Relaxed structures: PtNi3SiGe3

Biaxial strain was applied to PtNi3SiGe3 in the (001) plane. Positive strain is tensile. Indices refer to the conventional cell of the ordered crystal (Pm). The atoms and the rest of the lattice relaxed, so that the only stress is the imposed one.

PtNi3SiGe3 (Pm), relaxed in PBEsol (VASP):
{"group": "Pm", "cell": {"a": 5.36, "b": 3.475, "c": 5.84, "beta": 90.07}, "sites": [["Ge", "1a", 0.6994, 0, 0.9271], ["Ge", "1b", 0.3071, 0.5, 0.0963], ["Ge", "1b", 0.8215, 0.5, 0.4036], ["Ni", "1a", 0.0143, 0, 0.1971], ["Ni", "1a", 0.4995, 0, 0.3107], ["Ni", "1b", 0.9987, 0.5, 0.805], ["Pt", "1b", 0.4849, 0.5, 0.6827], ["Si", "1a", 0.1746, 0, 0.5776]]}

PtNi3SiGe3 (Pm), -1.6% biaxial strain in the (001) plane, relaxed in PBEsol (VASP):
{"group": "Pm", "cell": {"a": 5.275, "b": 3.42, "c": 5.945, "beta": 90.14}, "sites": [["Ge", "1a", 0.7005, 0, 0.9307], ["Ge", "1b", 0.3068, 0.5, 0.0925], ["Ge", "1b", 0.8208, 0.5, 0.4062], ["Ni", "1a", 0.0141, 0, 0.1991], ["Ni", "1a", 0.4999, 0, 0.3104], ["Ni", "1b", 0.9983, 0.5, 0.8029], ["Pt", "1b", 0.4859, 0.5, 0.6842], ["Si", "1a", 0.1737, 0, 0.5739]]}

PtNi3SiGe3 (Pm), -0.8% biaxial strain in the (001) plane, relaxed in PBEsol (VASP):
{"group": "Pm", "cell": {"a": 5.318, "b": 3.448, "c": 5.893, "beta": 90.1}, "sites": [["Ge", "1a", 0.6998, 0, 0.9289], ["Ge", "1b", 0.307, 0.5, 0.0943], ["Ge", "1b", 0.8212, 0.5, 0.4049], ["Ni", "1a", 0.0143, 0, 0.198], ["Ni", "1a", 0.4998, 0, 0.3106], ["Ni", "1b", 0.9984, 0.5, 0.804], ["Pt", "1b", 0.4853, 0.5, 0.6834], ["Si", "1a", 0.1742, 0, 0.5757]]}

PtNi3SiGe3 (Pm), +0.8% biaxial strain in the (001) plane, relaxed in PBEsol (VASP):
{"group": "Pm", "cell": {"a": 5.403, "b": 3.503, "c": 5.79, "beta": 90.03}, "sites": [["Ge", "1a", 0.6992, 0, 0.9252], ["Ge", "1b", 0.307, 0.5, 0.098], ["Ge", "1b", 0.8218, 0.5, 0.4025], ["Ni", "1a", 0.0143, 0, 0.1965], ["Ni", "1a", 0.4991, 0, 0.3106], ["Ni", "1b", 0.999, 0.5, 0.8058], ["Pt", "1b", 0.4844, 0.5, 0.6819], ["Si", "1a", 0.1752, 0, 0.5794]]}

PtNi3SiGe3 (Pm), +1.6% biaxial strain in the (001) plane, relaxed in PBEsol (VASP):
{"group": "Pm", "cell": {"a": 5.446, "b": 3.531, "c": 5.74, "beta": 90.0}, "sites": [["Ge", "1a", 0.6991, 0, 0.0766], ["Ge", "1b", 0.307, 0.5, 0.9002], ["Ge", "1b", 0.8221, 0.5, 0.5986], ["Ni", "1a", 0.0144, 0, 0.8041], ["Ni", "1a", 0.4985, 0, 0.6896], ["Ni", "1b", 0.9994, 0.5, 0.1933], ["Pt", "1b", 0.484, 0.5, 0.3188], ["Si", "1a", 0.1757, 0, 0.4187]]}

PtNi3SiGe3 (Pm), +1.6% biaxial strain in the (001) plane, other dimensions held, relaxed in PBEsol (VASP):
{"group": "Pm", "cell": {"a": 5.446, "b": 3.531, "c": 5.84, "beta": 90.07}, "sites": [["Ge", "1a", 0.7003, 0, 0.9249], ["Ge", "1b", 0.3056, 0.5, 0.0976], ["Ge", "1b", 0.8203, 0.5, 0.4032], ["Ni", "1a", 0.013, 0, 0.1984], ["Ni", "1a", 0.4975, 0, 0.3097], ["Ni", "1b", 0.0004, 0.5, 0.8042], ["Pt", "1b", 0.4852, 0.5, 0.6827], ["Si", "1a", 0.1777, 0, 0.5793]]}
